Relaxed structures: LiYF4

In LiYF4, one Y atom in 4 was replaced by Sc, La or Hf. All runs used one cell of 24 atoms, in which the atoms and the lattice relaxed.

LiYF4 (I41/a), relaxed in r2SCAN+D3(BJ):
{"group": "I4_1/a", "origin": 2, "cell": {"a": 5.136, "c": 10.707}, "sites": [["F", "16f", 0.1635, 0.4705, 0.2939], ["Li", "4b", 0, 0.25, 0.625], ["Y", "4a", 0, 0.25, 0.125]]}

Sc substituting for Y in LiYF4 (I41/a), 1 in 4, relaxed in HSE06:
24
Lattice="-3.6215 -5.2916 0.0098 -3.6215 5.2916 0.0098 -0.0356 0 -7.2636" pbc="T T T"
F -2.856 -3.188 -6.74
F -5.887 -0.434 -6.567
Li -4.558 -3.966 -6.343
Sc -4.558 1.319 -6.343
F -3.229 -0.434 -6.12
F -2.638 2.104 -5.957
F -4.762 3.075 -5.022
F -0.567 0.437 -4.749
Y -2.756 3.966 -4.597
Li -2.728 -1.313 -4.527
F -4.985 0.548 -4.439
F -4.361 -2.18 -4.144
F -2.936 2.196 -3.138
F -2.346 -0.458 -2.876
Y -4.54 -3.961 -2.712
Li -4.54 1.309 -2.712
F -6.734 -0.458 -2.548
F -2.523 -3.095 -2.295
F -4.72 -2.18 -1.28
F -4.095 0.548 -0.984
Li -2.731 3.978 -0.906
Y -2.703 -1.326 -0.836
F -1.271 0.437 -0.694
F -4.318 3.075 -0.401

Sc substituting for Y in LiYF4 (I41/a), 1 in 4, relaxed in PBEsol:
24
Lattice="-3.6104 -5.2533 0.0093 -3.6104 5.2533 0.0093 -0.0363 0 -7.2479" pbc="T T T"
F -2.85 -3.16 -6.721
F -5.87 -0.425 -6.553
Li -4.545 -3.932 -6.33
Sc -4.545 1.309 -6.33
F -3.219 -0.425 -6.107
F -2.629 2.094 -5.949
F -4.746 3.048 -5.011
F -0.577 0.427 -4.736
Y -2.748 3.937 -4.589
Li -2.716 -1.301 -4.517
F -4.97 0.539 -4.43
F -4.348 -2.169 -4.141
F -2.927 2.186 -3.129
F -2.347 -0.448 -2.865
Y -4.527 -3.932 -2.706
Li -4.527 1.287 -2.706
F -6.706 -0.448 -2.547
F -2.516 -3.068 -2.293
F -4.706 -2.169 -1.272
F -4.083 0.539 -0.982
Li -2.727 3.953 -0.905
Y -2.695 -1.316 -0.833
F -1.256 0.427 -0.695
F -4.307 3.048 -0.401

Sc substituting for Y in LiYF4 (I41/a), 1 in 4, relaxed in r2SCAN:
24
Lattice="-3.606 -5.2808 0.0085 -3.606 5.2808 0.0085 -0.038 0 -7.243" pbc="T T T"
F -2.856 -3.181 -6.719
F -5.863 -0.427 -6.561
Li -4.541 -3.952 -6.327
Sc -4.541 1.316 -6.327
F -3.219 -0.427 -6.093
F -2.62 2.1 -5.943
F -4.753 3.063 -5.012
F -0.58 0.43 -4.744
Y -2.747 3.957 -4.589
Li -2.713 -1.306 -4.513
F -4.97 0.546 -4.421
F -4.333 -2.179 -4.14
F -2.935 2.196 -3.128
F -2.346 -0.452 -2.873
Y -4.522 -3.952 -2.706
Li -4.522 1.29 -2.706
F -6.698 -0.452 -2.538
F -2.502 -3.085 -2.291
F -4.71 -2.179 -1.271
F -4.074 0.546 -0.99
Li -2.724 3.975 -0.906
Y -2.691 -1.324 -0.831
F -1.252 0.43 -0.684
F -4.29 3.063 -0.399

Sc substituting for Y in LiYF4 (I41/a), 1 in 4, relaxed in r2SCAN+D3(BJ):
24
Lattice="-3.5901 -5.2688 0.0081 -3.5901 5.2688 0.0081 -0.0386 0 -7.2141" pbc="T T T"
F -2.849 -3.172 -6.691
F -5.839 -0.423 -6.54
Li -4.521 -3.942 -6.302
Sc -4.521 1.313 -6.302
F -3.203 -0.423 -6.065
F -2.604 2.096 -5.921
F -4.737 3.054 -4.991
F -0.583 0.426 -4.729
Y -2.735 3.948 -4.571
Li -2.701 -1.301 -4.495
F -4.948 0.544 -4.399
F -4.309 -2.176 -4.128
F -2.928 2.194 -3.113
F -2.341 -0.449 -2.865
Y -4.502 -3.942 -2.695
Li -4.502 1.282 -2.695
F -6.663 -0.449 -2.525
F -2.486 -3.075 -2.286
F -4.695 -2.176 -1.263
F -4.057 0.544 -0.991
Li -2.714 3.968 -0.903
Y -2.679 -1.321 -0.827
F -1.241 0.426 -0.677
F -4.267 3.054 -0.4

La substituting for Y in LiYF4 (I41/a), 1 in 4, relaxed in HSE06:
24
Lattice="-3.6834 -5.4802 0.0064 -3.6834 5.4802 0.0064 -0.0434 0 -7.3944" pbc="T T T"
F -3.085 -3.177 -6.965
F -6.12 -0.555 -6.614
La -4.642 1.375 -6.462
Li -0.959 1.354 -6.468
F -3.164 -0.555 -6.31
F -2.516 2.304 -5.966
F -4.815 3.29 -4.965
F -0.443 0.527 -4.793
Li -2.8 -1.357 -4.61
Y -6.456 -1.373 -4.543
F -5.034 0.397 -4.324
F -4.42 -2.254 -4.135
F -2.975 2.242 -3.198
F -2.32 -0.475 -2.993
Y -4.621 -4.108 -2.765
Li -4.621 1.368 -2.765
F -6.921 -0.475 -2.537
F -2.583 -3.238 -2.338
F -4.822 -2.254 -1.395
F -4.207 0.397 -1.206
Y -2.785 -1.373 -0.987
Li -6.441 -1.357 -0.92
F -1.431 0.527 -0.75
F -4.426 3.29 -0.565

La substituting for Y in LiYF4 (I41/a), 1 in 4, relaxed in PBEsol:
24
Lattice="-3.6711 -5.4375 0.0061 -3.6711 5.4375 0.0061 -0.0437 0 -7.3741" pbc="T T T"
F -3.072 -3.146 -6.941
F -6.111 -0.542 -6.593
Li -0.956 1.331 -6.451
La -4.627 1.365 -6.445
F -3.143 -0.542 -6.296
F -2.511 2.292 -5.955
F -4.8 3.257 -4.943
F -0.445 0.517 -4.777
Li -2.796 -1.344 -4.597
Y -6.435 -1.362 -4.531
F -5.007 0.387 -4.317
F -4.408 -2.242 -4.128
F -2.963 2.231 -3.184
F -2.317 -0.466 -2.983
Y -4.605 -4.076 -2.758
Li -4.605 1.364 -2.758
F -6.894 -0.466 -2.532
F -2.576 -3.207 -2.338
F -4.802 -2.242 -1.387
F -4.204 0.387 -1.199
Y -2.775 -1.362 -0.984
Li -6.415 -1.344 -0.918
F -1.424 0.517 -0.75
F -4.411 3.257 -0.572

La substituting for Y in LiYF4 (I41/a), 1 in 4, relaxed in r2SCAN:
24
Lattice="-3.666 -5.4754 0.0036 -3.666 5.4754 0.0036 -0.0487 0 -7.3721" pbc="T T T"
F -3.089 -3.169 -6.946
F -6.105 -0.553 -6.605
Li -0.959 1.337 -6.45
La -4.625 1.376 -6.446
F -3.145 -0.553 -6.287
F -2.495 2.307 -5.95
F -4.807 3.288 -4.947
F -0.437 0.526 -4.787
Li -2.795 -1.349 -4.598
Y -6.427 -1.372 -4.531
F -4.997 0.386 -4.304
F -4.391 -2.256 -4.125
F -2.973 2.243 -3.187
F -2.313 -0.47 -2.996
Y -4.601 -4.104 -2.76
Li -4.601 1.369 -2.76
F -6.889 -0.47 -2.525
F -2.562 -3.233 -2.336
F -4.811 -2.256 -1.395
F -4.204 0.386 -1.216
Y -2.775 -1.372 -0.989
Li -6.406 -1.349 -0.922
F -1.432 0.526 -0.741
F -4.395 3.288 -0.574

La substituting for Y in LiYF4 (I41/a), 1 in 4, relaxed in r2SCAN+D3(BJ):
24
Lattice="-3.6491 -5.4644 0.0026 -3.6491 5.4644 0.0026 -0.0505 0 -7.3422" pbc="T T T"
F -3.083 -3.161 -6.916
F -6.082 -0.551 -6.584
Li -0.956 1.329 -6.424
La -4.606 1.374 -6.421
F -3.129 -0.551 -6.258
F -2.479 2.304 -5.929
F -4.791 3.28 -4.925
F -0.436 0.524 -4.772
Li -2.785 -1.344 -4.581
Y -6.398 -1.37 -4.514
F -4.969 0.382 -4.284
F -4.366 -2.253 -4.111
F -2.966 2.239 -3.173
F -2.305 -0.467 -2.989
Y -4.58 -4.095 -2.75
Li -4.58 1.367 -2.75
F -6.856 -0.467 -2.512
F -2.546 -3.225 -2.329
F -4.794 -2.253 -1.389
F -4.192 0.382 -1.217
Y -2.763 -1.37 -0.986
Li -6.375 -1.344 -0.92
F -1.426 0.524 -0.733
F -4.369 3.28 -0.575

Hf substituting for Y in LiYF4 (I41/a), 1 in 4, spin-polarized, relaxed in HSE06:
24
Lattice="-3.6878 -5.3146 0.0426 -3.6878 5.3146 0.0426 0.029 0 -7.2225" pbc="T T T"
F -2.917 -3.071 -6.576
F -5.918 -0.399 -6.484
Li -4.584 -3.927 -6.266
Hf -4.584 1.336 -6.266
F -3.251 -0.399 -6.049
F -2.564 2.244 -6
F -4.777 3.094 -4.944
F -0.52 0.432 -4.73
Li -2.757 -1.38 -4.496
Y -2.751 3.982 -4.518
F -5.12 0.507 -4.284
F -4.415 -2.199 -4.061
F -2.936 2.173 -3.117
F -2.317 -0.508 -2.874
Li -4.599 1.346 -2.655
Y -0.911 1.299 -2.698
F -6.881 -0.508 -2.437
F -2.573 -3.141 -2.236
F -4.783 -2.199 -1.25
F -4.077 0.507 -1.027
Li -2.753 3.934 -0.857
Y -2.759 -1.332 -0.835
F -1.303 0.432 -0.666
F -4.421 3.094 -0.366

Hf substituting for Y in LiYF4 (I41/a), 1 in 4, spin-polarized, relaxed in PBEsol:
24
Lattice="-3.7137 -5.2739 0.062 -3.7137 5.2739 0.062 0.0683 0 -7.126" pbc="T T T"
F -2.878 -3.029 -6.394
F -5.906 -0.394 -6.38
Li -4.582 -3.849 -6.158
Hf -4.582 1.321 -6.158
F -2.573 2.245 -5.983
F -3.258 -0.394 -5.935
F -4.767 3.066 -4.842
F -0.511 0.419 -4.679
Y -2.76 3.952 -4.451
Li -2.761 -1.429 -4.426
F -5.187 0.528 -4.207
F -4.455 -2.193 -4.007
F -2.925 2.167 -3.033
F -2.316 -0.509 -2.831
Y -0.903 1.277 -2.657
Li -4.616 1.368 -2.595
F -6.917 -0.509 -2.358
F -2.595 -3.107 -2.218
F -4.778 -2.193 -1.183
F -4.046 0.528 -0.983
Y -2.759 -1.322 -0.801
Li -2.758 3.845 -0.826
F -1.294 0.419 -0.635
F -4.466 3.066 -0.347

Hf substituting for Y in LiYF4 (I41/a), 1 in 4, spin-polarized, relaxed in r2SCAN:
24
Lattice="-3.7083 -5.3063 0.0628 -3.7083 5.3063 0.0628 0.07 0 -7.1189" pbc="T T T"
F -2.884 -3.05 -6.394
F -5.901 -0.396 -6.384
Li -4.574 -3.87 -6.15
Hf -4.574 1.331 -6.15
F -2.556 2.256 -5.97
F -3.248 -0.396 -5.917
F -4.764 3.086 -4.832
F -0.511 0.424 -4.685
Li -2.75 -1.442 -4.423
Y -2.749 3.98 -4.447
F -5.175 0.531 -4.191
F -4.432 -2.205 -3.999
F -2.929 2.175 -3.038
F -2.313 -0.515 -2.838
Y -0.901 1.283 -2.654
Li -4.609 1.381 -2.591
F -6.905 -0.515 -2.344
F -2.581 -3.131 -2.207
F -4.786 -2.205 -1.183
F -4.044 0.531 -0.991
Y -2.761 -1.326 -0.798
Li -2.76 3.865 -0.822
F -1.291 0.424 -0.623
F -4.454 3.086 -0.35

Hf substituting for Y in LiYF4 (I41/a), 1 in 4, spin-polarized, relaxed in r2SCAN+D3(BJ):
24
Lattice="-3.6992 -5.2942 0.0661 -3.6992 5.2942 0.0661 0.0769 0 -7.0775" pbc="T T T"
F -2.872 -3.044 -6.35
F -5.879 -0.396 -6.348
Li -4.557 -3.853 -6.11
Hf -4.557 1.327 -6.11
F -3.235 -0.396 -5.872
F -2.543 2.251 -5.937
F -4.749 3.079 -4.795
F -0.505 0.422 -4.665
Li -2.738 -1.449 -4.394
Y -2.738 3.973 -4.419
F -5.159 0.532 -4.155
F -4.416 -2.202 -3.976
F -2.921 2.174 -3.011
F -2.305 -0.512 -2.827
Y -0.896 1.278 -2.638
Li -4.595 1.387 -2.571
F -6.885 -0.512 -2.316
F -2.57 -3.121 -2.197
F -4.774 -2.202 -1.166
F -4.031 0.532 -0.988
Y -2.753 -1.321 -0.79
Li -2.753 3.846 -0.815
F -1.287 0.422 -0.61
F -4.441 3.079 -0.348
